Relaxed structures: Ga5P2AsSb2

In Ga5P2AsSb2, every Ga atom was replaced by Al or In. Each began in the structure of Ga5P2AsSb2, and the atoms and the lattice relaxed within its symmetry.

Ga5P2AsSb2 (R3m), relaxed in r2SCAN:
{"group": "R3m", "cell": {"a": 4.081, "c": 50.049}, "sites": [["As", "3a", 0, 0, 0.1545], ["Ga", "3a", 0, 0, 0.2037], ["Ga", "3a", 0, 0, 0.399], ["Ga", "3a", 0, 0, 0.5984], ["Ga", "3a", 0, 0, 0.8055], ["Ga", "3a", 0, 0, 0.9929], ["P", "3a", 0, 0, 0.551], ["P", "3a", 0, 0, 0.9459], ["Sb", "3a", 0, 0, 0.3466], ["Sb", "3a", 0, 0, 0.7525]]}

Ga5P2AsSb2 (R3m), relaxed in PBEsol:
{"group": "R3m", "cell": {"a": 4.069, "c": 49.938}, "sites": [["As", "3a", 0, 0, 0.8454], ["Ga", "3a", 0, 0, 0.0073], ["Ga", "3a", 0, 0, 0.1944], ["Ga", "3a", 0, 0, 0.4016], ["Ga", "3a", 0, 0, 0.6011], ["Ga", "3a", 0, 0, 0.7961], ["P", "3a", 0, 0, 0.0543], ["P", "3a", 0, 0, 0.449], ["Sb", "3a", 0, 0, 0.2473], ["Sb", "3a", 0, 0, 0.6534]]}

Al5P2AsSb2 (R3m), relaxed in r2SCAN (doubtful: two programs disagree under PBEsol):
{"group": "R3m", "cell": {"a": 4.095, "c": 50.371}, "sites": [["Al", "3a", 0, 0, 0.0075], ["Al", "3a", 0, 0, 0.1941], ["Al", "3a", 0, 0, 0.4019], ["Al", "3a", 0, 0, 0.6009], ["Al", "3a", 0, 0, 0.7963], ["As", "3a", 0, 0, 0.8452], ["P", "3a", 0, 0, 0.0546], ["P", "3a", 0, 0, 0.4491], ["Sb", "3a", 0, 0, 0.2469], ["Sb", "3a", 0, 0, 0.6534]]}

Al5P2AsSb2 (R3m), relaxed in PBEsol (doubtful: two programs disagree under PBEsol):
{"group": "R3m", "cell": {"a": 4.085, "c": 50.263}, "sites": [["Al", "3a", 0, 0, 0.2038], ["Al", "3a", 0, 0, 0.3991], ["Al", "3a", 0, 0, 0.5982], ["Al", "3a", 0, 0, 0.8059], ["Al", "3a", 0, 0, 0.9923], ["As", "3a", 0, 0, 0.1548], ["P", "3a", 0, 0, 0.5509], ["P", "3a", 0, 0, 0.9452], ["Sb", "3a", 0, 0, 0.3465], ["Sb", "3a", 0, 0, 0.7532]]}

In5P2AsSb2 (R3m), relaxed in r2SCAN:
{"group": "R3m", "cell": {"a": 4.387, "c": 53.9}, "sites": [["As", "3a", 0, 0, 0.8457], ["In", "3a", 0, 0, 0.0068], ["In", "3a", 0, 0, 0.1947], ["In", "3a", 0, 0, 0.4015], ["In", "3a", 0, 0, 0.601], ["In", "3a", 0, 0, 0.7965], ["P", "3a", 0, 0, 0.0542], ["P", "3a", 0, 0, 0.4492], ["Sb", "3a", 0, 0, 0.2473], ["Sb", "3a", 0, 0, 0.6531]]}

In5P2AsSb2 (R3m), relaxed in PBEsol:
{"group": "R3m", "cell": {"a": 4.365, "c": 53.625}, "sites": [["As", "3a", 0, 0, 0.8455], ["In", "3a", 0, 0, 0.0072], ["In", "3a", 0, 0, 0.1944], ["In", "3a", 0, 0, 0.4016], ["In", "3a", 0, 0, 0.601], ["In", "3a", 0, 0, 0.7961], ["P", "3a", 0, 0, 0.0545], ["P", "3a", 0, 0, 0.4493], ["Sb", "3a", 0, 0, 0.2471], ["Sb", "3a", 0, 0, 0.6531]]}

Al5P2AsSb2 (R3m), held on the lattice of Ga5P2AsSb2, relaxed in r2SCAN:
{"group": "R3m", "cell": {"a": 4.081, "c": 50.051}, "sites": [["Al", "3a", 0, 0, 0.2037], ["Al", "3a", 0, 0, 0.3992], ["Al", "3a", 0, 0, 0.5982], ["Al", "3a", 0, 0, 0.8059], ["Al", "3a", 0, 0, 0.9925], ["As", "3a", 0, 0, 0.1547], ["P", "3a", 0, 0, 0.5509], ["P", "3a", 0, 0, 0.9453], ["Sb", "3a", 0, 0, 0.3466], ["Sb", "3a", 0, 0, 0.7531]]}

Al5P2AsSb2 (R3m), held on the lattice of Ga5P2AsSb2, relaxed in PBEsol:
{"group": "R3m", "cell": {"a": 4.069, "c": 49.939}, "sites": [["Al", "3a", 0, 0, 0.0077], ["Al", "3a", 0, 0, 0.194], ["Al", "3a", 0, 0, 0.4018], ["Al", "3a", 0, 0, 0.6009], ["Al", "3a", 0, 0, 0.7961], ["As", "3a", 0, 0, 0.8452], ["P", "3a", 0, 0, 0.0549], ["P", "3a", 0, 0, 0.4492], ["Sb", "3a", 0, 0, 0.2467], ["Sb", "3a", 0, 0, 0.6534]]}
